Trigonal NbAsBr from first principles

The starting structure is that of NbSe2 (P-3m1), with Se replaced by equal parts of As and Br in one ordered arrangement.

How was it computed?
We optimised the atoms and lattice with plane-wave PBE+D3(BJ) in VASP, keeping the symmetry.

Computing times, on virtual CPUs of a shared server
Method | k-points | One run
PBE+D3(BJ) (VASP) | 12×12×6 | 49 s on 1 CPU
r2SCAN+rVV10 (VASP) | 12×12×6 | 3.1 min on 1 CPU
One run is the wall time to compute the 3-atom cell from scratch, at fixed geometry with those k-points, plus any analysis of its bands, orbitals and charges, which differs between methods.

A machine-learned potential finds that this structure, once disturbed, distorts and gains at least 37 meV per atom. The density of states is a broadened average over interpolated bands, and can be 20% or more from the value at the Fermi level itself. The formation energy's elemental references include the Br2 molecule. The Fermi velocity is from interpolated bands, which at times puts it 10 to 20% too low.

Where are the atoms?
Trigonal, P3m1 (No. 156), with a = 3.428 Å, c = 6.211 Å
As 1c (2/3, 1/3, 0.275)
Br 1a (0, 0, 0.715)
Nb 1b (1/3, 2/3, 0.009)

What does the calculation predict?
Property | PBE+D3(BJ)
Formation energy (eV/atom) | −0.446
Volume per atom (Å³) | 21.07
Density of states at E_F (states/eV per atom) | 0.71
Mean Fermi velocity (10⁵ m/s) | 3.6

It has no band gap in PBE+D3(BJ), and the states at the Fermi level are mainly Nb d.